Relaxed structures: NbRu2Al

In NbRu2Al, one Al atom in 8 was replaced by Zn, Hg or Pb. All runs used one cell of 32 atoms, in which the atoms and the lattice relaxed.

Zn substituting for Al in NbRu2Al (Fm-3m), 1 in 8, relaxed in r2SCAN (VASP):
{"group": "Fm-3m", "cell": {"a": 12.31}, "sites": [["Al", "4b", 0, 0, 0.5], ["Al", "24d", 0, 0.25, 0.25], ["Nb", "8c", 0.25, 0.25, 0.25], ["Nb", "24e", 0, 0, 0.2486], ["Ru", "32f", 0.1246, 0.1246, 0.3754], ["Ru", "32f", 0.126, 0.126, 0.126], ["Zn", "4a", 0, 0, 0]]}

Zn substituting for Al in NbRu2Al (Fm-3m), 1 in 8, relaxed in PBEsol (GPAW):
{"group": "Fm-3m", "cell": {"a": 12.248}, "sites": [["Al", "4b", 0, 0, 0.5], ["Al", "24d", 0, 0.25, 0.25], ["Nb", "8c", 0.25, 0.25, 0.25], ["Nb", "24e", 0, 0, 0.2485], ["Ru", "32f", 0.1246, 0.1246, 0.3754], ["Ru", "32f", 0.1259, 0.1259, 0.1259], ["Zn", "4a", 0, 0, 0]]}

Hg substituting for Al in NbRu2Al (Fm-3m), 1 in 8, relaxed in r2SCAN (VASP):
{"group": "Fm-3m", "cell": {"a": 12.363}, "sites": [["Al", "4b", 0, 0, 0.5], ["Al", "24d", 0, 0.25, 0.25], ["Hg", "4a", 0, 0, 0], ["Nb", "8c", 0.25, 0.25, 0.25], ["Nb", "24e", 0, 0, 0.2495], ["Ru", "32f", 0.1239, 0.1239, 0.3761], ["Ru", "32f", 0.1289, 0.1289, 0.1289]]}

Hg substituting for Al in NbRu2Al (Fm-3m), 1 in 8, relaxed in PBEsol (GPAW):
{"group": "Fm-3m", "cell": {"a": 12.3}, "sites": [["Al", "4b", 0, 0, 0.5], ["Al", "24d", 0, 0.25, 0.25], ["Hg", "4a", 0, 0, 0], ["Nb", "8c", 0.25, 0.25, 0.25], ["Nb", "24e", 0, 0, 0.2493], ["Ru", "32f", 0.124, 0.124, 0.376], ["Ru", "32f", 0.1288, 0.1288, 0.1288]]}

Pb substituting for Al in NbRu2Al (Fm-3m), 1 in 8, relaxed in r2SCAN (VASP):
{"group": "Fm-3m", "cell": {"a": 12.378}, "sites": [["Al", "4b", 0, 0, 0.5], ["Al", "24d", 0, 0.25, 0.25], ["Nb", "8c", 0.25, 0.25, 0.25], ["Nb", "24e", 0, 0, 0.2527], ["Pb", "4a", 0, 0, 0], ["Ru", "32f", 0.1243, 0.1243, 0.3757], ["Ru", "32f", 0.1283, 0.1283, 0.1283]]}

Pb substituting for Al in NbRu2Al (Fm-3m), 1 in 8, relaxed in PBEsol (GPAW):
{"group": "Fm-3m", "cell": {"a": 12.316}, "sites": [["Al", "4b", 0, 0, 0.5], ["Al", "24d", 0, 0.25, 0.25], ["Nb", "8c", 0.25, 0.25, 0.25], ["Nb", "24e", 0, 0, 0.2526], ["Pb", "4a", 0, 0, 0], ["Ru", "32f", 0.1244, 0.1244, 0.3756], ["Ru", "32f", 0.1282, 0.1282, 0.1282]]}
